Computed properties of Fe5Ga (C2/m)

Fe5Ga was built from Co5Ga (C2/m) by replacing Co by Fe.

Method
r2SCAN: meta-GGA DFT (our DFT code), gave the structure
HSE06: hybrid DFT (our DFT code), relaxed for itself
PBEsol: plane-wave DFT (our DFT code), relaxed for itself

Computing times, on virtual CPUs of a shared AMD EPYC server
Method | k-points | One run
r2SCAN (our DFT code) | 11×11×7 | 2.3 min on 2 CPUs
r2SCAN (VASP) | 11×11×7 | not given
PBEsol (our DFT code) | 11×11×7 | 2.1 min on 1 CPU
r2SCAN (our DFT code, second run) | 11×11×7 | 66 s on 2 CPUs
HSE06 (our DFT code) | 9×9×6 | 1.9 min on 8 CPUs
PBEsol+DMFT (w2dynamics) | 10×10×10 | not given
One run is the wall time to compute the 6-atom cell from scratch, at fixed geometry with those k-points, plus any analysis of its bands, orbitals and charges, which differs between methods. DMFT's k-points and times are for primitive cells, which can have fewer atoms, and one run covers its bands and all the iterations of its loop.

The cell's proportions changed by 45% as it relaxed. r2SCAN tends to overstate a metal's moments. HSE06 tends to make a metal's bands too wide and its moments too large, so a GGA is often nearer to measurement. The density of states is a broadened average over interpolated bands, and can be 20% or more from the value at the Fermi level itself. Bulk Fe5Ga was computed with parallel spins. At its relaxed geometry under PBEsol, the lower of two antiparallel starts ends about 90 meV per magnetic atom higher, and no other order was tried.

Structure
The crystal is monoclinic (C2/m). Its primitive cell in extended XYZ format, in Å:
6
Lattice="4.2869 -2.0391 -0.5695 4.2869 2.0391 -0.5695 -2.3754 0 4.4165" pbc="T T T"
Fe 0 0 0
Fe 2.451 0 0.304
Fe 3.747 0 2.974
Fe 1.328 0 2.546
Fe 4.87 0 0.731
Ga -1.188 0 2.208

Properties
Property | Method and value
Formation energy (eV/atom) | r2SCAN gives −0.090, HSE06 gives −0.100, PBEsol gives −0.089
Spin moment per atom (μB) | r2SCAN gives 2.09, HSE06 gives 2.35, PBEsol gives 1.81
Volume per atom (Å³) | r2SCAN gives 11.95, HSE06 gives 12.69, PBEsol gives 11.33
Density of states within 0.4 eV of E_F (states/eV per atom) | r2SCAN gives 0.51, HSE06 gives 0.40, PBEsol gives 0.75

It has no band gap in r2SCAN, and the states at the Fermi level are mainly Fe d. It has none in HSE06 either. Dynamical mean-field theory (PBEsol+DMFT in w2dynamics; U = 6.6 eV and J = 0.82 eV on Fe d) describes the paramagnet at 600 K. Such results depend on U and J. The paramagnet is a bad metal, in which d electrons of Fe scatter too strongly to form quasiparticles, so it has no mass enhancement. It has unscreened d moments of up to 2.0 μB.

Stability
At 0 K, the machine-learned potential MACE-MPA-0 finds no imaginary vibration in a supercell of 48 atoms.